Relaxed structures: MgSe

Shear strain was applied to MgSe between [001] and [110]. The strain is the decrease of the right angle between them, in hundredths of a radian. Only the atoms relaxed in the strained cells.

MgSe (F-43m), +1.2% shear strain between [001] and [110], relaxed in r2SCAN (VASP):
{"group": "Cm", "cell": {"a": 7.232, "b": 4.199, "c": 4.199, "beta": 124.81}, "sites": [["Mg", "2a", 0, 0, 0.9984], ["Se", "2a", 0.25, 0.5, 0.2516]]}

MgSe (F-43m), +1.2% shear strain between [001] and [110], relaxed in PBEsol (Quantum ESPRESSO):
{"group": "Cm", "cell": {"a": 7.23, "b": 4.198, "c": 4.198, "beta": 124.81}, "sites": [["Mg", "2a", 0.5, 0.5, 0.0016], ["Se", "2a", 0.25, 0, 0.7484]]}

MgSe (F-43m), +1.2% shear strain between [001] and [110], relaxed in WC (GPAW):
{"group": "Cm", "cell": {"a": 7.231, "b": 4.198, "c": 4.199, "beta": 124.81}, "sites": [["Mg", "2a", 0, 0, 0.9983], ["Se", "2a", 0.25, 0.5, 0.2517]]}

MgSe (F-43m), +2.4% shear strain between [001] and [110], relaxed in r2SCAN (VASP):
{"group": "Cm", "cell": {"a": 7.191, "b": 4.199, "c": 4.2, "beta": 124.35}, "sites": [["Mg", "2a", 0.0001, 0, 0.9969], ["Se", "2a", 0.2499, 0.5, 0.2531]]}

MgSe (F-43m), +2.4% shear strain between [001] and [110], relaxed in PBEsol (Quantum ESPRESSO):
{"group": "Cm", "cell": {"a": 7.189, "b": 4.198, "c": 4.199, "beta": 124.35}, "sites": [["Mg", "2a", 0.4999, 0.5, 0.0032], ["Se", "2a", 0.2501, 0, 0.7468]]}

MgSe (F-43m), +2.4% shear strain between [001] and [110], relaxed in WC (GPAW):
{"group": "Cm", "cell": {"a": 7.19, "b": 4.198, "c": 4.199, "beta": 124.35}, "sites": [["Mg", "2a", 0.0001, 0, 0.9967], ["Se", "2a", 0.2499, 0.5, 0.2533]]}

MgSe (F-43m), +3.6% shear strain between [001] and [110], relaxed in r2SCAN (VASP):
{"group": "Cm", "cell": {"a": 7.15, "b": 4.199, "c": 4.2, "beta": 123.88}, "sites": [["Mg", "2a", 0.0002, 0, 0.9954], ["Se", "2a", 0.2498, 0.5, 0.2546]]}

MgSe (F-43m), +3.6% shear strain between [001] and [110], relaxed in PBEsol (Quantum ESPRESSO):
{"group": "Cm", "cell": {"a": 7.148, "b": 4.198, "c": 4.199, "beta": 123.88}, "sites": [["Mg", "2a", 0.4998, 0.5, 0.0048], ["Se", "2a", 0.2502, 0, 0.7452]]}

MgSe (F-43m), +3.6% shear strain between [001] and [110], relaxed in WC (GPAW):
{"group": "Cm", "cell": {"a": 7.149, "b": 4.198, "c": 4.199, "beta": 123.88}, "sites": [["Mg", "2a", 0.0002, 0, 0.9951], ["Se", "2a", 0.2498, 0.5, 0.2549]]}
